Relaxed structures: BaSc2Te4

In BaSc2Te4, one Sc atom in 8 was replaced by Zr, Cd or Pb. All runs used one cell of 28 atoms, in which the atoms and the lattice relaxed.

BaSc2Te4 (Cmcm), relaxed in r2SCAN:
{"group": "Cmcm", "cell": {"a": 4.357, "b": 14.108, "c": 14.792}, "sites": [["Ba", "4c", 0, 0.1111, 0.25], ["Sc", "8f", 0, 0.3659, 0.0658], ["Te", "4a", 0, 0, 0], ["Te", "4c", 0, 0.4257, 0.25], ["Te", "8f", 0, 0.2666, 0.6075]]}

BaSc2Te4 (started in Cmcm), relaxed in PBEsol (doubtful: it relaxed to a cell whose proportions differ from the given one's by over 8%):
{"group": "P2_1/m", "cell": {"a": 4.293, "b": 14.566, "c": 7.241, "beta": 107.24}, "sites": [["Ba", "2e", 0.1108, 0.25, 0.2215], ["Sc", "4f", 0.3665, 0.0649, 0.733], ["Te", "2a", 0, 0, 0], ["Te", "2e", 0.4239, 0.25, 0.8473], ["Te", "4f", 0.2665, 0.6092, 0.5332]]}

BaSc2Te4 (started in Cmcm), relaxed in r2SCAN+rVV10:
{"group": "P2_1/m", "cell": {"a": 4.335, "b": 14.703, "c": 7.337, "beta": 107.18}, "sites": [["Ba", "2e", 0.1107, 0.75, 0.2214], ["Sc", "4f", 0.3659, 0.5654, 0.7319], ["Te", "2a", 0, 0, 0], ["Te", "2e", 0.425, 0.75, 0.8503], ["Te", "4f", 0.2669, 0.1083, 0.5337]]}

Zr substituting for Sc in BaSc2Te4 (Cmcm), 1 in 8, relaxed in r2SCAN:
28
Lattice="2.1755 7.0319 0.0078 -8.7017 -0.0001 -0.0001 -4.3507 0.0165 14.7991" pbc="T T T"
Te -8.692 0.019 0.033
Te -4.361 0.015 0.022
Zr -4.348 5.24 0.968
Sc -0.002 5.163 0.979
Te -6.502 3.294 1.588
Te -2.199 3.287 1.588
Ba -8.704 1.608 3.704
Ba -4.349 1.579 3.714
Te -4.359 5.972 3.692
Te 0.01 6.003 3.702
Te -6.522 3.281 5.804
Te -2.179 3.283 5.804
Sc -8.703 5.161 6.445
Sc -4.35 5.136 6.497
Te -6.52 7.029 7.398
Te -2.181 7.028 7.401
Sc -6.531 1.865 8.356
Sc -2.17 1.865 8.36
Te -8.702 3.746 8.992
Te -4.351 3.731 9.014
Te -10.875 1.048 11.108
Te -6.53 1.048 11.113
Ba -6.527 5.458 11.071
Ba -2.175 5.46 11.067
Te -8.704 3.779 13.216
Te -4.349 3.788 13.214
Sc -10.888 1.875 13.831
Sc -6.513 1.897 13.817

Zr substituting for Sc in BaSc2Te4 (Cmcm), 1 in 8, relaxed in PBEsol (doubtful: it relaxed to a cell whose proportions differ from the given one's by over 8%):
28
Lattice="2.1431 6.8993 0.0101 -8.5713 -0.0003 0 -4.2856 0.0214 14.5615" pbc="T T T"
Te -8.57 0.023 0.036
Te -4.287 0.022 0.025
Zr -4.281 5.147 0.947
Sc -0.003 5.068 0.95
Te -6.406 3.227 1.588
Te -2.164 3.221 1.59
Ba -8.572 1.566 3.644
Te -4.294 5.827 3.646
Te 0.013 5.858 3.643
Ba -4.284 1.535 3.652
Te -6.423 3.224 5.683
Te -2.148 3.227 5.681
Sc -4.285 5.046 6.411
Sc -8.573 5.074 6.355
Te -6.424 6.904 7.273
Te -2.146 6.9 7.283
Sc -6.433 1.829 8.208
Sc -2.14 1.829 8.21
Te -8.572 3.679 8.873
Te -4.286 3.662 8.902
Te -10.711 1.064 10.927
Te -6.435 1.063 10.93
Ba -6.43 5.366 10.9
Ba -2.141 5.373 10.894
Te -8.576 3.713 12.983
Te -4.282 3.722 12.975
Sc -10.726 1.836 13.623
Sc -6.416 1.858 13.609

Zr substituting for Sc in BaSc2Te4 (Cmcm), 1 in 8, relaxed in r2SCAN+rVV10:
28
Lattice="2.1649 6.9905 0.0086 -8.659 -0.0001 -0.0001 -4.3294 0.0183 14.7023" pbc="T T T"
Te -8.653 0.021 0.032
Te -4.336 0.018 0.022
Sc -0.003 5.132 0.966
Zr -4.326 5.205 0.956
Te -6.472 3.271 1.591
Te -2.186 3.264 1.592
Ba -8.66 1.589 3.68
Ba -4.328 1.56 3.689
Te -4.337 5.93 3.672
Te 0.01 5.958 3.678
Te -6.49 3.261 5.753
Te -2.169 3.263 5.753
Sc -8.66 5.13 6.408
Sc -4.329 5.106 6.46
Te -6.489 6.991 7.346
Te -2.17 6.987 7.355
Sc -6.499 1.857 8.296
Sc -2.16 1.856 8.3
Te -8.659 3.727 8.947
Te -4.33 3.712 8.969
Te -10.821 1.052 11.036
Te -6.499 1.053 11.039
Ba -6.495 5.435 11.001
Ba -2.164 5.439 10.997
Te -8.662 3.761 13.115
Te -4.327 3.771 13.114
Sc -10.835 1.866 13.747
Sc -6.481 1.888 13.733

Cd substituting for Sc in BaSc2Te4 (Cmcm), 1 in 8, relaxed in r2SCAN:
28
Lattice="2.1915 7.0511 -0.0266 -8.7683 0.0009 0.0056 -4.3936 -0.0531 14.7969" pbc="T T T"
Sc -0.001 5.139 0.899
Cd -4.41 4.911 1.094
Te -6.738 3.157 1.609
Te -2.049 3.189 1.596
Ba -4.376 1.62 3.614
Te -4.342 6.045 3.717
Te -0.044 5.979 3.664
Ba -8.786 1.501 3.812
Te -6.572 3.318 5.792
Te -2.207 3.308 5.807
Sc -8.777 5.174 6.404
Sc -4.388 5.179 6.41
Te -8.779 0.021 7.382
Te -4.382 0.017 7.401
Sc -6.575 1.915 8.346
Sc -2.202 1.911 8.359
Te -8.773 3.779 8.979
Te -4.39 3.779 8.985
Te -6.605 1.041 11.041
Te -10.936 1.035 11.074
Ba -2.195 5.49 11.129
Ba -6.583 5.448 11.161
Te -4.365 3.673 13.139
Te -8.794 3.722 13.235
Sc -10.973 1.775 13.837
Sc -6.573 1.806 13.809
Te -8.701 -0.032 14.731
Te -2.27 6.98 14.656

Cd substituting for Sc in BaSc2Te4 (Cmcm), 1 in 8, relaxed in PBEsol (doubtful: it relaxed to a cell whose proportions differ from the given one's by over 8%):
28
Lattice="2.1593 6.8899 -0.0228 -8.644 0.0022 0.0064 -4.3328 -0.0436 14.6001" pbc="T T T"
Sc -0.001 5.026 0.872
Cd -4.352 4.819 1.072
Te -6.651 3.074 1.608
Te -2.015 3.105 1.592
Ba -4.311 1.603 3.565
Te -0.059 5.813 3.611
Te -4.263 5.895 3.676
Ba -8.665 1.459 3.779
Te -6.48 3.246 5.692
Te -2.176 3.236 5.713
Sc -8.653 5.074 6.324
Sc -4.328 5.074 6.339
Te -8.655 0.027 7.292
Te -4.322 0.021 7.313
Sc -6.484 1.876 8.224
Sc -2.172 1.869 8.24
Te -8.65 3.712 8.881
Te -4.329 3.707 8.893
Te -10.768 1.057 10.927
Te -6.526 1.062 10.899
Ba -6.491 5.329 11.017
Ba -2.166 5.384 10.979
Te -4.302 3.589 12.94
Te -8.673 3.653 13.055
Sc -6.481 1.764 13.636
Sc -10.819 1.722 13.664
Te -6.44 6.839 14.51
Te -2.223 6.802 14.455

Cd substituting for Sc in BaSc2Te4 (Cmcm), 1 in 8, relaxed in r2SCAN+rVV10:
28
Lattice="2.1792 7.0043 -0.0269 -8.7206 0.0013 0.0056 -4.3698 -0.0534 14.7066" pbc="T T T"
Sc -0.002 5.106 0.892
Cd -4.385 4.913 1.062
Te -6.696 3.145 1.61
Te -2.044 3.171 1.596
Ba -4.353 1.61 3.592
Te -0.05 5.931 3.642
Te -4.313 5.994 3.692
Ba -8.737 1.481 3.779
Te -6.539 3.288 5.743
Te -2.193 3.276 5.76
Sc -8.729 5.136 6.37
Sc -4.364 5.139 6.374
Te -8.73 0.013 7.346
Te -4.359 0.012 7.359
Sc -6.54 1.897 8.29
Sc -2.19 1.892 8.304
Te -8.726 3.754 8.936
Te -4.366 3.753 8.941
Te -10.877 1.036 11.009
Te -6.569 1.041 10.979
Ba -6.547 5.417 11.085
Ba -2.184 5.457 11.054
Te -4.343 3.652 13.048
Te -8.746 3.699 13.139
Sc -6.538 1.799 13.731
Sc -10.914 1.766 13.76
Te -2.25 6.931 14.581
Te -8.665 -0.036 14.65

Pb substituting for Sc in BaSc2Te4 (Cmcm), 1 in 8, relaxed in r2SCAN:
28
Lattice="2.1932 7.065 0.0053 -8.7686 -0.0013 -0.004 -4.3775 0.0078 15.0079" pbc="T T T"
Sc -0.003 5.112 0.921
Pb -4.407 5.066 1.074
Te -6.718 3.071 1.601
Te -2.056 3.131 1.597
Te -0.002 5.997 3.718
Ba -4.356 1.653 3.783
Ba -8.783 1.58 3.953
Te -4.335 6.14 3.998
Te -6.553 3.374 5.935
Te -2.202 3.369 5.959
Sc -8.763 5.232 6.507
Sc -4.379 5.242 6.633
Te -8.787 0.066 7.523
Te -4.354 0.065 7.54
Sc -6.572 1.968 8.485
Sc -2.181 1.954 8.508
Te -8.761 3.845 9.1
Te -4.382 3.804 9.171
Te -10.943 1.062 11.211
Te -6.59 1.081 11.18
Ba -6.57 5.497 11.321
Ba -2.193 5.53 11.283
Te -8.8 3.667 13.277
Te -4.349 3.736 13.347
Sc -10.964 1.818 13.979
Sc -6.571 1.882 13.96
Te -6.452 7.041 14.815
Te -2.307 7.027 14.758

Pb substituting for Sc in BaSc2Te4 (Cmcm), 1 in 8, relaxed in PBEsol (doubtful: it relaxed to a cell whose proportions differ from the given one's by over 8%):
28
Lattice="2.1627 6.8913 0.0173 -8.6469 -0.0012 -0.004 -4.3167 0.0332 14.8376" pbc="T T T"
Sc 0.001 4.992 0.907
Pb -4.346 4.941 1.073
Te -6.639 2.964 1.604
Te -2.012 3.022 1.599
Te -0.01 5.821 3.681
Ba -4.294 1.632 3.757
Ba -8.664 1.546 3.943
Te -4.267 5.975 3.969
Te -6.462 3.304 5.856
Te -2.175 3.301 5.886
Sc -8.644 5.136 6.441
Sc -4.321 5.135 6.589
Te -8.664 0.083 7.444
Te -4.297 0.082 7.46
Sc -6.484 1.932 8.386
Sc -2.149 1.922 8.414
Te -8.64 3.786 9.018
Te -4.322 3.73 9.105
Te -10.779 1.093 11.084
Te -6.511 1.115 11.056
Ba -6.479 5.378 11.201
Ba -2.161 5.43 11.152
Te -8.683 3.613 13.12
Te -4.28 3.67 13.178
Sc -10.806 1.776 13.833
Sc -6.481 1.867 13.807
Te -2.267 6.849 14.559
Te -6.371 6.865 14.629

Pb substituting for Sc in BaSc2Te4 (Cmcm), 1 in 8, relaxed in r2SCAN+rVV10:
28
Lattice="2.1823 7.0153 0.0029 -8.7238 -0.0016 -0.0042 -4.3548 0.0024 14.9151" pbc="T T T"
Sc -0.002 5.083 0.911
Pb -4.385 5.036 1.063
Te -6.684 3.05 1.602
Te -2.044 3.111 1.598
Ba -4.333 1.636 3.747
Te -0.004 5.943 3.694
Ba -8.738 1.556 3.923
Te -4.308 6.083 3.966
Te -6.519 3.338 5.882
Te -2.191 3.333 5.908
Sc -8.717 5.189 6.468
Sc -4.357 5.194 6.595
Te -8.74 0.056 7.482
Te -4.333 0.056 7.495
Sc -6.538 1.945 8.425
Sc -2.17 1.934 8.45
Te -8.715 3.816 9.052
Te -4.36 3.774 9.126
Te -10.885 1.061 11.142
Te -6.558 1.079 11.114
Ba -6.537 5.458 11.245
Ba -2.181 5.495 11.205
Te -8.756 3.648 13.184
Te -4.326 3.713 13.251
Sc -10.907 1.801 13.898
Sc -6.538 1.874 13.877
Te -6.425 6.992 14.734
Te -2.29 6.975 14.672
